Relaxed structures: LaCuOSe

Biaxial strain was applied to LaCuOSe in the (001) plane. Positive strain is tensile. The atoms and the rest of the lattice relaxed, so that the only stress is the imposed one.

LaCuOSe (P4/nmm), +1% biaxial strain in the (001) plane, relaxed in PBEsol (VASP):
{"group": "P4/nmm", "origin": 2, "cell": {"a": 4.057, "c": 8.538}, "sites": [["Cu", "2b", 0.25, 0.75, 0.5], ["La", "2c", 0.25, 0.25, 0.8579], ["O", "2a", 0.25, 0.75, 0], ["Se", "2c", 0.25, 0.25, 0.3312]]}

LaCuOSe (P4/nmm), +2% biaxial strain in the (001) plane, relaxed in PBEsol (VASP):
{"group": "P4/nmm", "origin": 2, "cell": {"a": 4.097, "c": 8.435}, "sites": [["Cu", "2b", 0.25, 0.75, 0.5], ["La", "2c", 0.25, 0.25, 0.8584], ["O", "2a", 0.25, 0.75, 0], ["Se", "2c", 0.25, 0.25, 0.3316]]}

LaCuOSe (P4/nmm), +3% biaxial strain in the (001) plane, relaxed in PBEsol (VASP):
{"group": "P4/nmm", "origin": 2, "cell": {"a": 4.137, "c": 8.329}, "sites": [["Cu", "2b", 0.25, 0.75, 0.5], ["La", "2c", 0.25, 0.25, 0.859], ["O", "2a", 0.25, 0.75, 0], ["Se", "2c", 0.25, 0.25, 0.3319]]}

LaCuOSe (P4/nmm), +3% biaxial strain in the (001) plane, other dimensions held, relaxed in PBEsol (VASP):
{"group": "P4/nmm", "origin": 2, "cell": {"a": 4.137, "c": 8.642}, "sites": [["Cu", "2b", 0.25, 0.75, 0.5], ["La", "2c", 0.25, 0.25, 0.8619], ["O", "2a", 0.25, 0.75, 0], ["Se", "2c", 0.25, 0.25, 0.3339]]}
